Relaxed structures: Ti6TaIn5

Films of Ti6TaIn5 with (010) faces were cut to different thicknesses. Each has the bulk's composition, and bare surfaces. Indices refer to the conventional cell of the ordered crystal (Cmmm). On the tetragonal axes of the simpler crystal in which In and Ta aren't told apart, (010) is of the type {110}. The in-plane lattice was held at the bulk's, and all atoms relaxed.

Ti6TaIn5 (Cmmm), relaxed in r2SCAN+D3(BJ):
{"group": "Cmmm", "cell": {"a": 4.306, "b": 13.119, "c": 7.794}, "sites": [["In", "2c", 0, 0.5, 0.5], ["In", "4i", 0, 0.1627, 0], ["In", "4j", 0, 0.1681, 0.5], ["Ta", "2b", 0, 0.5, 0], ["Ti", "4k", 0, 0, 0.2402], ["Ti", "8n", 0, 0.3357, 0.2418]]}

The (010) surface of Ti6TaIn5 (Cmmm), 6.6 Å film, relaxed in r2SCAN:
12
Lattice="7.89 0 0 0 4.3209 0 0 0 17.4085" pbc="T T F"
In 3.945 2.16 6.358
In 0 2.16 6.476
Ti 1.884 0 6.707
Ti 6.006 0 6.707
Ta 0 0 8.704
In 3.945 0 8.704
Ti 1.947 2.16 8.704
Ti 5.943 2.16 8.704
Ti 1.884 0 10.702
Ti 6.006 0 10.702
In 0 2.16 10.932
In 3.945 2.16 11.051

The (010) surface of Ti6TaIn5 (Cmmm), 6.6 Å film, relaxed in PBEsol:
12
Lattice="7.7374 0 0 0 4.3098 0 0 0 17.4085" pbc="T T F"
In 3.869 2.155 6.373
In 0 2.155 6.464
Ti 1.844 0 6.722
Ti 5.893 0 6.722
Ta 0 0 8.704
In 3.869 0 8.704
Ti 1.893 2.155 8.704
Ti 5.844 2.155 8.704
Ti 1.844 0 10.686
Ti 5.893 0 10.686
In 0 2.155 10.944
In 3.869 2.155 11.035

The (010) surface of Ti6TaIn5 (Cmmm), 6.6 Å film, relaxed in r2SCAN+D3(BJ):
12
Lattice="7.794 0 0 0 4.3062 0 0 0 17.4085" pbc="T T F"
In 3.897 2.153 6.33
In 0 2.153 6.469
Ti 1.873 0 6.678
Ti 5.921 0 6.678
Ta 0 0 8.704
In 3.897 0 8.704
Ti 1.927 2.153 8.704
Ti 5.867 2.153 8.704
Ti 1.873 0 10.731
Ti 5.921 0 10.731
In 0 2.153 10.939
In 3.897 2.153 11.078

The (010) surface of Ti6TaIn5 (Cmmm), 13.1 Å film, relaxed in r2SCAN:
24
Lattice="7.89 0 0 0 4.3209 0 0 0 23.9617" pbc="T T F"
In 3.945 2.16 6.343
In 0 2.16 6.453
Ti 1.875 0 6.676
Ti 6.015 0 6.676
Ta 0 0 8.637
In 3.945 0 8.697
Ti 1.935 2.16 8.692
Ti 5.955 2.16 8.692
In 0 2.16 10.815
Ti 1.913 0 10.869
Ti 5.977 0 10.869
In 3.945 2.16 10.903
In 0 0 13.146
In 3.945 0 13.058
Ti 1.913 2.16 13.093
Ti 5.977 2.16 13.093
Ti 1.935 0 15.27
Ti 5.955 0 15.27
Ta 0 2.16 15.324
In 3.945 2.16 15.265
Ti 1.875 2.16 17.285
Ti 6.015 2.16 17.285
In 0 0 17.509
In 3.945 0 17.618

The (010) surface of Ti6TaIn5 (Cmmm), 13.1 Å film, relaxed in PBEsol:
24
Lattice="7.7374 0 0 0 4.3098 0 0 0 23.9617" pbc="T T F"
In 3.869 2.155 6.37
In 0 2.155 6.46
Ti 1.835 0 6.707
Ti 5.902 0 6.707
Ta 0 0 8.661
In 3.869 0 8.718
Ti 1.886 2.155 8.7
Ti 5.852 2.155 8.7
In 0 2.155 10.826
Ti 1.877 0 10.873
Ti 5.86 0 10.873
In 3.869 2.155 10.905
In 0 0 13.135
In 3.869 0 13.057
Ti 1.877 2.155 13.089
Ti 5.86 2.155 13.089
In 3.869 2.155 15.244
Ti 1.886 0 15.262
Ti 5.852 0 15.262
Ta 0 2.155 15.301
Ti 1.835 2.155 17.255
Ti 5.902 2.155 17.255
In 0 0 17.501
In 3.869 0 17.591

The (010) surface of Ti6TaIn5 (Cmmm), 13.1 Å film, relaxed in r2SCAN+D3(BJ):
24
Lattice="7.794 0 0 0 4.3062 0 0 0 23.9617" pbc="T T F"
In 3.897 2.153 6.336
In 0 2.153 6.448
Ti 1.859 0 6.668
Ti 5.935 0 6.668
Ta 0 0 8.641
In 3.897 0 8.704
Ti 1.914 2.153 8.695
Ti 5.88 2.153 8.695
In 0 2.153 10.817
Ti 1.892 0 10.876
Ti 5.902 0 10.876
In 3.897 2.153 10.904
In 0 0 13.145
In 3.897 0 13.058
Ti 1.892 2.153 13.086
Ti 5.902 2.153 13.086
Ti 1.914 0 15.267
Ti 5.88 0 15.267
Ta 0 2.153 15.321
In 3.897 2.153 15.257
Ti 1.859 2.153 17.294
Ti 5.935 2.153 17.294
In 0 0 17.514
In 3.897 0 17.626

The (010) surface of Ti6TaIn5 (Cmmm), 19.7 Å film, relaxed in r2SCAN:
36
Lattice="7.89 0 0 0 4.3209 0 0 0 30.5148" pbc="T T F"
In 3.945 2.16 6.323
In 0 2.16 6.433
Ti 1.878 0 6.655
Ti 6.012 0 6.655
Ta 0 0 8.617
In 3.945 0 8.675
Ti 1.934 2.16 8.67
Ti 5.956 2.16 8.67
Ti 1.919 0 10.849
Ti 5.971 0 10.849
In 0 2.16 10.792
In 3.945 2.16 10.9
In 0 0 13.112
In 3.945 0 13.055
Ti 1.896 2.16 13.095
Ti 5.994 2.16 13.095
Ti 1.89 0 15.257
Ti 6 0 15.257
Ta 0 2.16 15.257
In 3.945 2.16 15.257
In 0 0 17.403
Ti 1.896 2.16 17.42
Ti 5.994 2.16 17.42
In 3.945 0 17.459
In 3.945 2.16 19.615
Ti 1.919 0 19.666
Ti 5.971 0 19.666
In 0 2.16 19.723
In 3.945 0 21.839
Ti 1.934 2.16 21.845
Ti 5.956 2.16 21.845
Ta 0 0 21.898
Ti 1.878 0 23.86
Ti 6.012 0 23.86
In 0 2.16 24.082
In 3.945 2.16 24.192

The (010) surface of Ti6TaIn5 (Cmmm), 19.7 Å film, relaxed in PBEsol:
36
Lattice="7.7374 0 0 0 4.3098 0 0 0 30.5148" pbc="T T F"
In 3.869 2.155 6.371
In 0 2.155 6.457
Ti 1.837 0 6.706
Ti 5.9 0 6.706
Ta 0 0 8.659
In 3.869 0 8.716
Ti 1.883 2.155 8.699
Ti 5.854 2.155 8.699
In 0 2.155 10.823
Ti 1.882 0 10.869
Ti 5.855 0 10.869
In 3.869 2.155 10.92
In 0 0 13.12
In 3.869 0 13.067
Ti 1.86 2.155 13.107
Ti 5.877 2.155 13.107
Ti 1.845 0 15.257
Ti 5.892 0 15.257
Ta 0 2.155 15.257
In 3.869 2.155 15.257
In 0 0 17.395
In 3.869 0 17.448
Ti 1.86 2.155 17.407
Ti 5.877 2.155 17.407
Ti 1.882 0 19.646
Ti 5.855 0 19.646
In 3.869 2.155 19.595
In 0 2.155 19.692
In 3.869 0 21.799
Ti 1.883 2.155 21.816
Ti 5.854 2.155 21.816
Ta 0 0 21.856
Ti 1.837 0 23.809
Ti 5.9 0 23.809
In 0 2.155 24.058
In 3.869 2.155 24.144

The (010) surface of Ti6TaIn5 (Cmmm), 19.7 Å film, relaxed in r2SCAN+D3(BJ):
36
Lattice="7.794 0 0 0 4.3062 0 0 0 30.5148" pbc="T T F"
In 3.897 2.153 6.329
In 0 2.153 6.441
Ti 1.862 0 6.659
Ti 5.932 0 6.659
Ta 0 0 8.634
In 3.897 0 8.696
Ti 1.913 2.153 8.687
Ti 5.881 2.153 8.687
In 0 2.153 10.807
Ti 1.898 0 10.868
Ti 5.896 0 10.868
In 3.897 2.153 10.912
In 0 0 13.119
In 3.897 0 13.063
Ti 1.878 2.153 13.098
Ti 5.916 2.153 13.098
Ti 1.872 0 15.257
Ti 5.922 0 15.257
Ta 0 2.153 15.257
In 3.897 2.153 15.257
In 0 0 17.396
Ti 1.878 2.153 17.416
Ti 5.916 2.153 17.416
In 3.897 0 17.452
Ti 1.898 0 19.647
Ti 5.896 0 19.647
In 3.897 2.153 19.603
In 0 2.153 19.708
In 3.897 0 21.819
Ti 1.913 2.153 21.827
Ti 5.881 2.153 21.827
Ta 0 0 21.88
Ti 1.862 0 23.855
Ti 5.932 0 23.855
In 0 2.153 24.074
In 3.897 2.153 24.186
